Relaxed structures: Re3C

In Re3C at 6 GPa, every Re atom was replaced by Mn, Mo or Ru. Each began in the structure of Re3C, and the atoms and the lattice relaxed at 6 GPa within its symmetry.

Re3C (Cmcm), at 6 GPa, relaxed in r2SCAN+rVV10 (our DFT code):
{"group": "Cmcm", "cell": {"a": 2.771, "b": 9.191, "c": 7.532}, "sites": [["C", "4c", 0, 0.2678, 0.25], ["Re", "4c", 0, 0.4112, 0.75], ["Re", "8f", 0, 0.1254, 0.5781]]}

Mn3C (Cmcm), at 6 GPa, relaxed in PBE (VASP) (doubtful):
{"group": "Cmcm", "cell": {"a": 2.608, "b": 8.261, "c": 6.644}, "sites": [["C", "4c", 0, 0.2623, 0.25], ["Mn", "4c", 0, 0.4173, 0.75], ["Mn", "8f", 0, 0.1324, 0.5687]]}

Mn3C (Cmcm), at 6 GPa, relaxed in r2SCAN+rVV10 (our DFT code) (doubtful):
{"group": "Cmcm", "cell": {"a": 2.588, "b": 8.183, "c": 6.566}, "sites": [["C", "4c", 0, 0.2617, 0.25], ["Mn", "4c", 0, 0.4184, 0.75], ["Mn", "8f", 0, 0.1322, 0.5683]]}

Mo3C (Cmcm), at 6 GPa, relaxed in PBE (VASP):
{"group": "Cmcm", "cell": {"a": 2.97, "b": 9.241, "c": 7.395}, "sites": [["C", "4c", 0, 0.2517, 0.25], ["Mo", "4c", 0, 0.4228, 0.75], ["Mo", "8f", 0, 0.1418, 0.5682]]}

Mo3C (Cmcm), at 6 GPa, relaxed in r2SCAN+rVV10 (our DFT code):
{"group": "Cmcm", "cell": {"a": 2.971, "b": 9.164, "c": 7.331}, "sites": [["C", "4c", 0, 0.2513, 0.25], ["Mo", "4c", 0, 0.4246, 0.75], ["Mo", "8f", 0, 0.1421, 0.5668]]}

Ru3C (Cmcm), at 6 GPa, relaxed in PBE (VASP):
{"group": "Cmcm", "cell": {"a": 2.743, "b": 8.937, "c": 7.542}, "sites": [["C", "4c", 0, 0.2731, 0.25], ["Ru", "4c", 0, 0.4066, 0.75], ["Ru", "8f", 0, 0.1322, 0.575]]}

Ru3C (Cmcm), at 6 GPa, relaxed in r2SCAN+rVV10 (our DFT code):
{"group": "Cmcm", "cell": {"a": 2.724, "b": 8.87, "c": 7.478}, "sites": [["C", "4c", 0, 0.2727, 0.25], ["Ru", "4c", 0, 0.4075, 0.75], ["Ru", "8f", 0, 0.132, 0.5747]]}
